Computed properties of CuAg3Ga2Al2Te8 (C2)

CuAg3Ga2Al2Te8 was modelled from Cu2GaAlTe4 (I-42m) by replacing 75% of the Cu by Ag in an ordered pattern.

Method
Structure relaxed by HSE06 in the program VASP. Relaxed separately: r2SCAN (VASP).

Computing times, on virtual CPUs of a shared Intel Xeon server
Method | k-points | One run
HSE06 (VASP) | 2×2×2 | 12 min on 16 CPUs
r2SCAN (VASP) | 4×4×3 | 4.2 min on 16 CPUs
G0W0@r2SCAN (VASP) | 2×2×2 | 40 min on 16 CPUs
evGW0@r2SCAN (VASP) | 2×2×1 | 36 min on 16 CPUs
One run is the wall time to compute the 16-atom cell from scratch, at fixed geometry with those k-points, plus any analysis of its bands, orbitals and charges, which differs between methods. Semilocal runs correct the energies, forces and stresses of HSE06 (VASP) for a coarse k-mesh, and a single run's time leaves them out.

Spin-orbit coupling is left out of the properties listed below, though the crystal holds Te. The HSE06 k-mesh is coarse, which can put its gap about 0.05 eV off.

Properties
Property | Method and value
Band gap (eV) | HSE06 gives 0.95, r2SCAN gives 0.44
Formation energy (eV/atom) | HSE06 gives −0.425, r2SCAN gives −0.358
Volume per atom (Å³) | HSE06 gives 29.87, r2SCAN gives 29.80

In HSE06 the gap is direct in this ordered cell; the valence edge is mainly Te p. The self-consistent evGW0@r2SCAN in the program VASP gives a band gap of 0.98 eV. PBEsol in the program GPAW disagrees on the band gap, giving 0.08 eV. The machine-learned potential PET-OMAD-S disagrees on the formation energy, giving −0.225 eV/atom.

Stability
At 0 K, the machine-learned potential PET-OMAD-S finds no imaginary vibration at the zone centre. Its HSE06 energy of mixing from Cu2GaAlTe4 and Ag2GaAlTe4 in the I-42m structure is +5 meV/atom.

Structure
The crystal is monoclinic (C2). Its primitive cell in POSCAR format:
CuAg3Ga2Al2Te8
1.0
-3.0475 3.0475 6.43
3.0475 -3.0475 6.43
6.0967 6.0966 0
Al Ag Cu Ga Te
2 3 1 2 8
Direct
0.4998 0.5003 0.0031
0.0003 0.9998 0.4969
0.995 0.495 0.25
0.5049 0.0049 0.75
0.9996 0.4996 0.75
0.5008 0.0008 0.25
0.0007 0.9993 0.0039
0.4993 0.5007 0.4961
0.1322 0.6299 0.0018
0.6286 0.1274 0.4868
0.1366 0.1125 0.2511
0.6159 0.6165 0.7505
0.6274 0.1286 0.0132
0.1299 0.6322 0.4982
0.6125 0.6366 0.2489
0.1165 0.1159 0.7495